GaAl3PSbAs2 (Amm2)

GaAl3PSbAs2 was built from GaAl3PSb3 (Amm2; itself made from AlSb by substitution) by replacing 66.7% of the Sb by As in an ordered pattern.

How was it computed?
PBE: plane-wave DFT (VASP), gave the structure
PET-MAD-S 1.6: machine-learned potential, relaxed for itself
rSCAN: meta-GGA DFT (GPAW), at the PBE geometry

Computing times, on virtual CPUs of a shared server
Method | k-points | One run
PBE (VASP) | 6×4×4 | not given
rSCAN (GPAW) | 6×4×4 | 3.4 min on 2 CPUs
PET-MAD-S 1.6 | n/a | under 1 s on 1 CPU
One run is the wall time to compute the 8-atom cell from scratch, at fixed geometry with those k-points, plus any analysis of its bands, orbitals and charges, which differs between methods.

The formation energy's elemental references include orthorhombic P.

Where are the atoms?
data_GaAl3PSbAs2
_symmetry_space_group_name_H-M 'Amm2'
_symmetry_Int_Tables_number 38
_cell_length_a 4.1
_cell_length_b 8.217
_cell_length_c 11.58
_cell_angle_alpha 90
_cell_angle_beta 90
_cell_angle_gamma 90
loop_
_atom_site_label
_atom_site_fract_x
_atom_site_fract_y
_atom_site_fract_z
Al1 0 0 0.0054
Al2 0.5 0.2335 0.2522
P1 0.5 0 0.1246
Ga1 0 0 0.4904
As1 0 0.2514 0.3743
Sb1 0.5 0 0.6266

What does the calculation predict?
Property | Method and value
Band gap (eV) | PBE gives 0.65, rSCAN gives 1.00
Formation energy (eV/atom) | PBE gives −0.375, PET-MAD-S 1.6 gives −0.487
Volume per atom (Å³) | PBE gives 24.38, PET-MAD-S 1.6 gives 23.78
Bulk modulus (GPa) | PBE gives 64, PET-MAD-S 1.6 gives 65

In PBE the gap is direct; the valence edge is mainly Sb p and As p; the conduction edge is mainly As s and Al s.

What is known of its stability?
At 0 K, PBE finds no imaginary vibration at the zone centre. Its PBE energy of mixing from GaAl3PSb3 and GaAl3PAs3 in the Amm2 structure is +18 meV/atom.